Relaxed structures: GeSiCSn

Films of GeSiCSn with (11-20) faces were cut to different thicknesses. Each has the bulk's composition, and bare surfaces. Indices refer to the conventional cell of the ordered crystal (P3m1). The in-plane lattice was held at the bulk's, and all atoms relaxed.

The (11-20) surface of GeSiCSn (P3m1), 3.8 Å film, relaxed in PBE (GPAW):
8
Lattice="6.2433 0 0 0 6.4948 0 0 0 14.875" pbc="T T F"
Ge 3.825 5.548 5.963
C 1.116 0.917 7.006
Sn 6.226 5.669 7.002
Si 2.88 0.855 7.231
Si 2.88 4.103 7.644
Sn 6.226 2.422 7.873
C 1.116 4.164 7.869
Ge 3.825 2.301 8.912
